Relaxed structures: SnNb2S6

In a sheet of SnNb2S6, every S atom was replaced by Se or Te. Each began in the structure of SnNb2S6, and the atoms and the in-plane lattice relaxed within its symmetry.

A sheet of SnNb2S6, relaxed in PBEsol (GPAW):
9
Lattice="3.1928 0 0 -1.5964 9.9693 0 0 0 16.8511" pbc="T T F"
S 1.596 8.036 6.516
S 0 2.413 7.201
S 1.596 5.068 7.159
Nb 0 6.792 7.906
Sn 0 0 8.426
Nb 1.596 3.178 8.945
S 1.596 7.557 9.65
S 0 4.901 9.692
S 0 1.933 10.335

A sheet of SnNb2Se6, relaxed in PBEsol (GPAW):
9
Lattice="3.3126 0 0 -1.6563 10.396 0 0 0 17.1057" pbc="T T F"
Se 1.656 8.4 6.53
Se 0 2.494 7.207
Se 1.656 5.294 7.208
Nb 0 7.124 8.045
Sn 0 0 8.553
Nb 1.656 3.272 9.061
Se 0 5.102 9.898
Se 1.656 7.902 9.899
Se 0 1.996 10.576

A sheet of SnNb2Te6, relaxed in PBEsol (GPAW):
9
Lattice="3.4555 0 0 -1.7277 11.1537 0 0 0 17.5" pbc="T T F"
Te 1.728 9.029 6.596
Te 0 2.592 7.145
Te 1.728 5.735 7.315
Nb 0 7.709 8.334
Sn 0 0 8.75
Nb 1.728 3.445 9.166
Te 0 5.419 10.185
Te 1.728 8.561 10.355
Te 0 2.124 10.904

A sheet of SnNb2Se6, held on the lattice of SnNb2S6, relaxed in PBEsol (GPAW):
9
Lattice="3.1929 0 0 -1.5964 9.968 0 0 0 16.8511" pbc="T T F"
Se 1.596 8.127 6.332
Se 1.596 5.01 6.954
Se 0 2.383 7.097
Nb 0 6.826 7.863
Sn 0 0 8.426
Nb 1.596 3.142 8.988
Se 1.596 7.585 9.754
Se 0 4.958 9.897
Se 0 1.841 10.519
